Crystal record: LaCuO2 (P3m1)

The starting structure is that of ZnO (P6_3mc), with Zn replaced by equal parts of Cu and La in one ordered arrangement.

The geometry is from PBE (VASP, 520 eV cutoff) under symmetry constraints. Single-point runs followed with rSCAN (Quantum ESPRESSO).

Computing times, on virtual CPUs of a shared server
Method | k-points | One run
PBE (VASP) | 10×10×7 | not given
rSCAN (Quantum ESPRESSO) | 10×10×7 | 4.5 min on 4 CPUs
One run is the wall time to compute the 4-atom cell from scratch, at fixed geometry with those k-points, plus any analysis of its bands, orbitals and charges, which differs between methods.

A machine-learned potential finds that this structure, once disturbed, distorts and gains at least 152 meV per atom. The density of states is a broadened average over interpolated bands, and can be 20% or more from the value at the Fermi level itself. The Fermi velocity is from interpolated bands, which at times puts it 10 to 20% too low.

Property | Method and value
Formation energy (eV/atom) | PBE gives −1.984
Volume per atom (Å³) | PBE gives 17.00
Density of states at E_F (states/eV per atom) | PBE gives 0.16, rSCAN gives 0.08
Mean Fermi velocity (10⁵ m/s) | PBE gives 1.6

It has no band gap in PBE, and the states at the Fermi level are mainly Cu d and O p.

A sample of this composition has been made, with a cell that fits R-3m (Miyasaka et al., 2009).

The machine-learned potential SevenNet-0 relaxes the crystal into a higher symmetry, or very nearly so.

Trigonal, P3m1 (No. 156), with a = 4.082 Å, c = 4.712 Å
O 1b (1/3, 2/3, 0.937), 1a (0, 0, 0.421)
Cu 1a (0, 0, 0.961)
La 1b (1/3, 2/3, 0.441)